Relaxed structures: BaTi2HfO6

In BaTi2HfO6 at 6 GPa, every Hf atom was replaced by Zr, Nb or Sn. Each began in the structure of BaTi2HfO6, and the atoms and the lattice relaxed at 6 GPa within its symmetry.

BaTi2ZrO6 (R32), at 6 GPa, spin-polarized, relaxed in PBEsol (VASP):
{"group": "R32", "cell": {"a": 5.514, "c": 13.169}, "sites": [["Ba", "3b", 0, 0, 0.5], ["O", "9d", 0, 0.3731, 0], ["O", "9e", 0, 0.546, 0.5], ["Ti", "6c", 0, 0, 0.2456], ["Zr", "3a", 0, 0, 0]]}

BaTi2NbO6 (R32), at 6 GPa, relaxed in PBEsol (VASP):
{"group": "R32", "cell": {"a": 5.467, "c": 13.215}, "sites": [["Ba", "3b", 0, 0, 0.5], ["Nb", "3a", 0, 0, 0], ["O", "9d", 0, 0.3691, 0], ["O", "9e", 0, 0.5439, 0.5], ["Ti", "6c", 0, 0, 0.2454]]}

BaTi2SnO6 (R32), at 6 GPa, relaxed in PBEsol (VASP):
{"group": "R32", "cell": {"a": 5.513, "c": 13.495}, "sites": [["Ba", "3b", 0, 0, 0.5], ["O", "9d", 0, 0.4776, 0], ["O", "9e", 0, 0.51, 0.5], ["Sn", "3a", 0, 0, 0], ["Ti", "6c", 0, 0, 0.25]]}
